Magnetic moments of CoTlFeO4 (Pnma)

The starting structure is that of NaMnVO4 (Pnma), with V replaced by Co, Na replaced by Tl, and Mn replaced by Fe.

Method
VASP relaxed the atoms and the lattice in PBE+U, with PBE PAW potentials (O, Fe_pv, Co, Tl_d), a 520 eV cutoff, Gaussian smearing of 0.05 eV, U = 5.3 eV on Fe d, U = 3.32 eV on Co d and 3×4×4 k-points along the computed cell's own vectors. r2SCAN was run once at that geometry, with no U, from the same starting spins. The spins are collinear and spin–orbit coupling is left out, so no moment has an orbital part. An atom's moment is the part within a sphere round it, so the atoms' moments needn't add up to the cell's. In a test, such moments on V to Ni lay typically 0.2 to 0.4 μB from measured ordered moments. In a test, a search of spin orders like the one below ended with antiparallel spins for three in four known antiferromagnets, and with parallel ones for seven in eight ferromagnets.

Computing times, on virtual CPUs of a shared Intel Xeon server
Method | k-points | Work | Runs | Total CPU time
PBE+U (VASP) | 3×4×4 | 1 cell of 28 atoms, relaxed | 14 | 15 h
r2SCAN (VASP) | 3×4×4 | 1 cell of 28 atoms, fixed geometry | 1 | 8.3 h
A total includes any relaxation, mostly from another method's geometry, and further runs for band edges, spin states, other properties or references, whose cells and meshes can differ.

The PBE+U formation energy is against the pure elements, each relaxed by the same method but with no U on Fe or Co. It includes the fitted corrections of Wang et al. (2021) that the Materials Project uses: −0.687 eV for each O, −2.256 eV for each Fe and −1.638 eV for each Co. In a test on known compounds, such values lay typically 0.05 eV per atom from measured enthalpies, and over 0.18 in one case of ten. It doesn't show whether the crystal is stable against other compounds.

Results
Property | Method and value
Net spin moment of the 28-atom cell | PBE+U gives 8.00 μB, r2SCAN gives 7.95 μB
Formation energy | PBE+U gives −1.285 eV/atom
Volume | PBE+U gives 12.40 Å³ per atom

In PBE+U the state given has antiparallel spins that don't cancel, and a gap at the computed k-points. Its spins started with sizes of 5 μB on Fe and 0.6 μB on Co. The crystal was first relaxed from a start with parallel spins, and two other patterns of signs were then tried at that geometry. The lower lay 74 meV per atom of Co or Fe below the first state, so it was relaxed in its turn and is the one given. The first had parallel spins, with a net moment of 32.00 μB for this cell. An order that wasn't tried may lie lower. The relaxation kept the symmetry of the atoms and their starting spins. Any distortions of under 0.02 Å were then averaged out.

Structure
The crystal is orthorhombic (Pnma). Its 28-atom cell in extended XYZ format, in Å:
28
Lattice="9.7019 0 0 0 6.5337 0 0 0 5.4768" pbc="T T T"
O 3.653 1.633 4.874
O 8.504 1.633 3.341
O 6.049 4.9 0.603
O 1.198 4.9 2.136
O 1.079 1.633 1.862
O 5.93 1.633 0.877
O 8.623 4.9 3.615
O 3.772 4.9 4.6
O 1.134 3.118 4.345
O 5.985 0.148 3.87
O 8.568 6.385 1.132
O 3.717 3.415 1.606
O 8.568 3.415 1.132
O 3.717 6.385 1.606
O 1.134 0.148 4.345
O 5.985 3.118 3.87
Fe 0 3.267 2.738
Fe 4.851 3.267 0
Fe 4.851 0 0
Fe 0 0 2.738
Co 1.709 1.633 5.465
Co 6.56 1.633 2.75
Co 7.993 4.9 0.012
Co 3.142 4.9 2.727
Tl 1.659 4.9 0.004
Tl 6.51 4.9 2.734
Tl 8.043 1.633 5.473
Tl 3.192 1.633 2.742

Spin moments in μB, in the same order of atoms:
PBE+U: 0.10 0.10 0.10 0.10 0.11 0.11 0.11 0.11 0.04 0.04 0.04 0.04 0.04 0.04 0.04 0.04 4.28 4.28 4.28 4.28 −2.60 −2.60 −2.60 −2.60 0.01 0.01 0.01 0.01
r2SCAN: 0.12 0.12 0.12 0.12 0.14 0.14 0.14 0.14 0.04 0.04 0.04 0.04 0.04 0.04 0.04 0.04 4.08 4.08 4.08 4.08 −2.50 −2.50 −2.50 −2.50 0.02 0.02 0.02 0.02